Relaxed structures: Sr2LaFe3O9

In Sr2LaFe3O9, a fraction x of the Fe atoms was replaced by Ru. Every composition used one cell of 15 atoms with 3 of these sites, and the atoms and the lattice relaxed.

Sr2LaFe3O9 (P-3m1), spin-polarized, relaxed in SOGGA (VASP):
{"group": "P-3m1", "cell": {"a": 5.361, "c": 6.56}, "sites": [["Fe", "1b", 0, 0, 0.5], ["Fe", "2d", "1/3", "2/3", 0.8317], ["La", "1a", 0, 0, 0], ["O", "3e", 0, 0.5, 0], ["O", "6i", 0.1643, 0.3285, 0.6719], ["Sr", "2d", "1/3", "2/3", 0.3363]]}

Sr2LaFe3O9 (P-3m1), spin-polarized, relaxed in HSE06 (our DFT code):
{"group": "P-3m1", "cell": {"a": 5.464, "c": 6.687}, "sites": [["Fe", "1b", 0, 0, 0.5], ["Fe", "2d", "1/3", "2/3", 0.8315], ["La", "1a", 0, 0, 0], ["O", "3e", 0, 0.5, 0], ["O", "6i", 0.1639, 0.3279, 0.6731], ["Sr", "2d", "1/3", "2/3", 0.3354]]}

Sr2LaFe2RuO9 (P-3m1), spin-polarized, unstable to distortion according to a learned potential, relaxed in PBEsol (our DFT code):
{"group": "P-3m1", "cell": {"a": 5.435, "c": 6.679}, "sites": [["Fe", "2d", "1/3", "2/3", 0.8385], ["La", "1a", 0, 0, 0], ["O", "3e", 0, 0.5, 0], ["O", "6i", 0.1659, 0.3318, 0.6764], ["Ru", "1b", 0, 0, 0.5], ["Sr", "2d", "1/3", "2/3", 0.3332]]}

Sr2LaFe2RuO9 (P-3m1), spin-polarized, unstable to distortion according to a learned potential, relaxed in SOGGA (VASP):
{"group": "P-3m1", "cell": {"a": 5.43, "c": 6.67}, "sites": [["Fe", "2d", "1/3", "2/3", 0.8388], ["La", "1a", 0, 0, 0], ["O", "3e", 0, 0.5, 0], ["O", "6i", 0.1655, 0.331, 0.6764], ["Ru", "1b", 0, 0, 0.5], ["Sr", "2d", "1/3", "2/3", 0.3331]]}

Sr2LaFe2RuO9 (P-3m1), spin-polarized, unstable to distortion according to a learned potential, relaxed in HSE06 (our DFT code):
{"group": "P-3m1", "cell": {"a": 5.557, "c": 6.783}, "sites": [["Fe", "2d", "1/3", "2/3", 0.8384], ["La", "1a", 0, 0, 0], ["O", "3e", 0, 0.5, 0], ["O", "6i", 0.1608, 0.3215, 0.669], ["Ru", "1b", 0, 0, 0.5], ["Sr", "2d", "1/3", "2/3", 0.3262]]}

Sr2LaFeRu2O9 (P-3m1), spin-polarized, unstable to distortion according to a learned potential, relaxed in PBEsol (our DFT code):
{"group": "P-3m1", "cell": {"a": 5.536, "c": 6.764}, "sites": [["Fe", "1b", 0, 0, 0.5], ["La", "1a", 0, 0, 0], ["O", "3e", 0, 0.5, 0], ["O", "6i", 0.1644, 0.3288, 0.6736], ["Ru", "2d", "1/3", "2/3", 0.8316], ["Sr", "2d", "1/3", "2/3", 0.3416]]}

Sr2LaFeRu2O9 (P-3m1), spin-polarized, unstable to distortion according to a learned potential, relaxed in HSE06 (our DFT code):
{"group": "P-3m1", "cell": {"a": 5.55, "c": 6.77}, "sites": [["Fe", "1b", 0, 0, 0.5], ["La", "1a", 0, 0, 0], ["O", "3e", 0, 0.5, 0], ["O", "6i", 0.1649, 0.3298, 0.6753], ["Ru", "2d", "1/3", "2/3", 0.8352], ["Sr", "2d", "1/3", "2/3", 0.344]]}

Sr2LaRu3O9 (P-3m1), spin-polarized, unstable to distortion according to a learned potential, relaxed in PBEsol (our DFT code):
{"group": "P-3m1", "cell": {"a": 5.547, "c": 6.777}, "sites": [["La", "1a", 0, 0, 0], ["O", "3e", 0, 0.5, 0], ["O", "6i", 0.161, 0.322, 0.6785], ["Ru", "1b", 0, 0, 0.5], ["Ru", "2d", "1/3", "2/3", 0.8309], ["Sr", "2d", "1/3", "2/3", 0.3273]]}

Sr2LaRu3O9 (P-3m1), spin-polarized, unstable to distortion according to a learned potential, relaxed in SOGGA (VASP):
{"group": "P-3m1", "cell": {"a": 5.536, "c": 6.763}, "sites": [["La", "1a", 0, 0, 0], ["O", "3e", 0, 0.5, 0], ["O", "6i", 0.1608, 0.3217, 0.6789], ["Ru", "1b", 0, 0, 0.5], ["Ru", "2d", "1/3", "2/3", 0.831], ["Sr", "2d", "1/3", "2/3", 0.3276]]}

Sr2LaRu3O9 (P-3m1), spin-polarized, unstable to distortion according to a learned potential, relaxed in HSE06 (our DFT code):
{"group": "P-3m1", "cell": {"a": 5.579, "c": 6.812}, "sites": [["La", "1a", 0, 0, 0], ["O", "3e", 0, 0.5, 0], ["O", "6i", 0.1609, 0.3219, 0.683], ["Ru", "1b", 0, 0, 0.5], ["Ru", "2d", "1/3", "2/3", 0.8289], ["Sr", "2d", "1/3", "2/3", 0.3254]]}
